Computed properties of Nb2CSi (Pmmn)

This crystal was built from Zr2CSi (Pmn21; itself made from TiSi by substitution) by replacing Zr by Nb.

We optimised the atoms and lattice with plane-wave r2SCAN in VASP, keeping the symmetry. For comparison we relaxed it with PBE (VASP) and the machine-learned potential MACE-MPA-0.

Computing times, on virtual CPUs of a shared server
Method | k-points | One run
r2SCAN (VASP) | 11×5×7 | 4 min on 1 CPU
PBE (VASP) | 11×5×7 | 2.4 min on 1 CPU
MACE-MPA-0 | n/a | under 1 s on 1 CPU
One run is the wall time to compute the 8-atom cell from scratch, at fixed geometry with those k-points, plus any analysis of its bands, orbitals and charges, which differs between methods.

A machine-learned potential finds that this structure, once disturbed, distorts and gains at least 194 meV per atom. The density of states is a broadened average over interpolated bands, and can be 20% or more from the value at the Fermi level itself. The formation energy's elemental references include diamond-cubic C.

The crystal is orthorhombic (Pmmn). Its primitive cell in extended XYZ format, in Å:
8
Lattice="3.1391 0 0 0 7.562 0 0 0 4.8015" pbc="T T T"
C 0 0.733 3.601
C 1.57 6.829 1.2
Si 1.57 3.076 1.2
Si 0 4.486 3.601
Nb 0 0.767 1.2
Nb 1.57 2.163 3.601
Nb 1.57 6.795 3.601
Nb 0 5.399 1.2

Property | r2SCAN | PBE | MACE-MPA-0
Formation energy (eV/atom) | −0.384 | −0.373 | −0.393
Volume per atom (Å³) | 14.25 | 14.28 | 14.02
Density of states at E_F (states/eV per atom) | 0.51 | 0.59 | n/a

It has no band gap in r2SCAN, and the states at the Fermi level are mainly Nb d.

At 0 K, MACE-MPA-0 finds it unstable, with imaginary vibration at the zone centre (down to 96i cm⁻¹).